HfTiN2Br2 (P2/m)

This crystal was modelled from ZrNBr (R-3m) by replacing Zr by Ti, then replacing 50% of the Ti by Hf in an ordered pattern.

The geometry is from r2SCAN+D3(BJ) (our DFT code, 500 eV cutoff) under symmetry constraints. Values from the hybrid HSE06+D3(BJ) (our DFT code) and rVV10 (our DFT code) follow a separate relaxation.

Computing times, on virtual CPUs of a shared AMD EPYC server
Method | k-points | One run
r2SCAN+D3(BJ) (our DFT code) | 8×5×3 | 81 s on 1 CPU
r2SCAN+D3(BJ) (VASP) | 8×5×3 | not given
rVV10 (our DFT code) | 8×5×3 | 48 s on 1 CPU
GLLB-SC (GPAW) | 8×5×3 | not given
MGGAC (VASP) | 8×5×3 | not given
r2SCAN0+SOC (our DFT code) | 4×3×2 | 5 min on 4 CPUs
HSE06+D3(BJ) (our DFT code) | 5×3×2 | 74 s on 1 CPU
PBEsol+DMFT (w2dynamics) | 10×6×4 | not given
One run is the wall time to compute the 12-atom cell from scratch, at fixed geometry with those k-points, plus any analysis of its bands, orbitals and charges, which differs between methods. Semilocal runs correct the energies, forces and stresses of HSE06+D3(BJ) (our DFT code) for a coarse k-mesh, and a single run's time leaves them out. DMFT's k-points and times are for primitive cells, which can have fewer atoms, and one run covers its bands and all the iterations of its loop.

The formation energy's elemental references include the Br2 molecule. HSE06+D3(BJ) (our DFT code): In tests on layered crystals, this functional made a layer's own lattice about 1% too small, and put the layers about 3% too close. The HSE06+D3(BJ) k-mesh is coarse, which can put its gap about 0.05 eV off.

data_HfTiN2Br2
_symmetry_space_group_name_H-M 'P2/m'
_symmetry_Int_Tables_number 10
_cell_length_a 6.087
_cell_length_b 3.52
_cell_length_c 9.869
_cell_angle_alpha 90
_cell_angle_beta 101.91
_cell_angle_gamma 90
loop_
_atom_site_label
_atom_site_fract_x
_atom_site_fract_y
_atom_site_fract_z
N1 0.2055 0 0.5864
N2 0.3141 0.5 0.4132
Br1 0.1158 0.5 0.8319
Br2 0.3939 0 0.17
Hf1 0.1225 0 0.3643
Ti1 0.376 0.5 0.621

Property | r2SCAN+D3(BJ) | HSE06+D3(BJ) | rVV10
Band gap (eV) | 1.13 | 1.74 | 0.85
Formation energy (eV/atom) | −1.835 | −1.768 | −1.661
Volume per atom (Å³) | 17.24 | 16.61 | 17.76
Bulk modulus (GPa) | n/a | 66 | 56

In r2SCAN+D3(BJ) the gap is indirect; the valence edge is mainly N p and Br p; the conduction edge is mainly Ti d. r2SCAN0 typically makes a semiconductor's gap 0.7 eV too wide. The hybrid r2SCAN0+SOC in our DFT code disagrees on the band gap, giving 2.63 eV. Dynamical mean-field theory (PBEsol+DMFT in w2dynamics; U = 4.6 eV and J = 0.57 eV on Ti d; a static U of 3 eV on Br p and 6 eV on N p) describes the paramagnet at 600 K. Such results depend on U and J, and a gap is typically 0.6 eV off. The paramagnet is an insulator, whose states are 4% Ti d just below the gap and 72% just above. It has a gap of about 1.6 eV and no large unscreened d moment.

At 0 K, r2SCAN+D3(BJ) finds no imaginary vibration at the zone centre. Its r2SCAN+D3(BJ) energy of mixing from TiNBr and HfNBr in the R-3m structure is +16 meV/atom.